Monoclinic Ca3EuGe2As4 from first principles

This crystal was modelled from Ca2GeP2 (Cmc21) by replacing P by As, then replacing 25% of the Ca by Eu in an ordered pattern.

How was it computed?
The geometry is from PBEsol (VASP, 500 eV cutoff) under symmetry constraints. Values from the machine-learned potential MACE-MPA-0 and r2SCAN (VASP) follow a separate relaxation.

Computing times, on virtual CPUs of a shared Intel Xeon server
Method | k-points | One run
PBEsol (VASP) | 8×5×8 | 18 min on 16 CPUs
r2SCAN (VASP) | 8×5×8 | 30 min on 16 CPUs
HSE06 (VASP) | 4×3×4 | 2 h on 16 CPUs
MACE-MPA-0 | n/a | under 1 s on 1 CPU
One run is the wall time to compute the 10-atom cell from scratch, at fixed geometry with those k-points, plus any analysis of its bands, orbitals and charges, which differs between methods.

PBEsol: Without U the 4f levels lie too near the Fermi level. r2SCAN: Without U the 4f levels lie too near the Fermi level. The spins were started parallel, and another order may lie lower.

Where are the atoms?
data_Ca3EuGe2As4
_symmetry_space_group_name_H-M 'Cm'
_symmetry_Int_Tables_number 8
_cell_length_a 19.087
_cell_length_b 3.972
_cell_length_c 6.29
_cell_angle_alpha 90
_cell_angle_beta 90.34
_cell_angle_gamma 90
loop_
_atom_site_label
_atom_site_fract_x
_atom_site_fract_y
_atom_site_fract_z
As1 0.8126 0 0.2964
As2 0.1879 0 0.7921
As3 0.5798 0 0.3101
As4 0.4202 0 0.8161
Eu1 0.9645 0 0.4876
Ca1 0.0369 0 0.9881
Ca2 0.8047 0 0.8082
Ca3 0.1945 0 0.3049
Ge1 0.6095 0 0.694
Ge2 0.3896 0 0.1971

What does the calculation predict?
Method | Formation energy (eV/atom) | Spin moment per atom (μB) | Volume per atom (Å³) | Bulk modulus (GPa)
PBEsol | −0.838 | 0.69 | 23.85 | n/a
MACE-MPA-0 | −0.831 | n/a | 24.98 | 46
r2SCAN | n/a | 0.70 | 24.73 | n/a

It has no band gap in PBEsol, and the states at the Fermi level are mainly Eu f.

What is known of its stability?
At 0 K, MACE-MPA-0 finds no imaginary vibration in a supercell of 80 atoms. Its PBEsol energy of mixing from Ca2GeAs2 and Eu2GeAs2 in the Cmc21 structure is +5 meV/atom.